Relaxed structures: CsMgCl3

One point defect at a time was put into CsMgCl3: Cs vacancy; Cu interstitial. The perfect cell has 30 atoms. Its lattice was held, and the atoms relaxed.

CsMgCl3 (P63/mmc), relaxed in PBEsol+D3 (SIESTA):
{"group": "P6_3/mmc", "cell": {"a": 7.053, "c": 6.12}, "sites": [["Cl", "6h", 0.1619, 0.3238, 0.25], ["Cs", "2d", "1/3", "2/3", 0.75], ["Mg", "2a", 0, 0, 0]]}

A neutral Cs vacancy in CsMgCl3 (P63/mmc), 30-atom cell, spin-polarized, relaxed in r2SCAN (VASP):
{"group": "R32", "cell": {"a": 12.633, "c": 18.493}, "sites": [["Cl", "9d", 0, 0.488, 0], ["Cl", "9e", 0, 0.1771, 0.5], ["Cl", "18f", 0.001, 0.18, 0.1689], ["Cl", "18f", 0.0013, 0.4891, 0.333], ["Cs", "6c", 0, 0, 0.3326], ["Cs", "9e", 0, 0.6643, 0.5], ["Mg", "18f", 0.0006, 0.3309, 0.0833]]}

A neutral Cs vacancy in CsMgCl3 (P63/mmc), 30-atom cell, spin-polarized, relaxed in PBEsol+D3 (SIESTA):
{"group": "R32", "cell": {"a": 12.216, "c": 18.359}, "sites": [["Cl", "9d", 0, 0.1726, 0], ["Cl", "9e", 0, 0.4918, 0.5], ["Cl", "18f", 0.0011, 0.1724, 0.3303], ["Cl", "18f", 0.0016, 0.4975, 0.1678], ["Cs", "6c", 0, 0, 0.1654], ["Cs", "9d", 0, 0.6656, 0], ["Mg", "18f", 0.0008, 0.3285, 0.4167]]}

A neutral Cu interstitial in CsMgCl3 (P63/mmc), 30-atom cell, spin-polarized, relaxed in r2SCAN (VASP):
{"group": "R32", "cell": {"a": 12.633, "c": 18.493}, "sites": [["Cl", "9d", 0, 0.483, 0], ["Cl", "9e", 0, 0.1962, 0.5], ["Cl", "18f", 0.0045, 0.4942, 0.6704], ["Cl", "18f", 0.0126, 0.1784, 0.8331], ["Cs", "3a", 0, 0, 0], ["Cs", "6c", 0, 0, 0.3172], ["Cs", "9e", 0, 0.6751, 0.5], ["Cu", "3b", 0, 0, 0.5], ["Mg", "18f", 0.0012, 0.3462, 0.5842]]}

A neutral Cu interstitial in CsMgCl3 (P63/mmc), 30-atom cell, spin-polarized, relaxed in PBE (VASP):
{"group": "R32", "cell": {"a": 12.904, "c": 18.782}, "sites": [["Cl", "9d", 0, 0.1953, 0], ["Cl", "9e", 0, 0.4806, 0.5], ["Cl", "18f", 0.0052, 0.492, 0.17], ["Cl", "18f", 0.0116, 0.181, 0.3327], ["Cs", "3b", 0, 0, 0.5], ["Cs", "6c", 0, 0, 0.1845], ["Cs", "9d", 0, 0.6745, 0], ["Cu", "3a", 0, 0, 0], ["Mg", "18f", 0.0017, 0.3449, 0.0842]]}

A neutral Cu interstitial in CsMgCl3 (P63/mmc), 30-atom cell, spin-polarized, relaxed in PBEsol+D3 (SIESTA):
{"group": "R32", "cell": {"a": 12.216, "c": 18.359}, "sites": [["Cl", "9d", 0, 0.1921, 0], ["Cl", "9e", 0, 0.4897, 0.5], ["Cl", "18f", 0.0035, 0.5005, 0.1714], ["Cl", "18f", 0.0122, 0.1713, 0.3331], ["Cs", "3b", 0, 0, 0.5], ["Cs", "6c", 0, 0, 0.1772], ["Cs", "9d", 0, 0.6733, 0], ["Cu", "3a", 0, 0, 0], ["Mg", "18f", 0.0006, 0.3477, 0.0845]]}
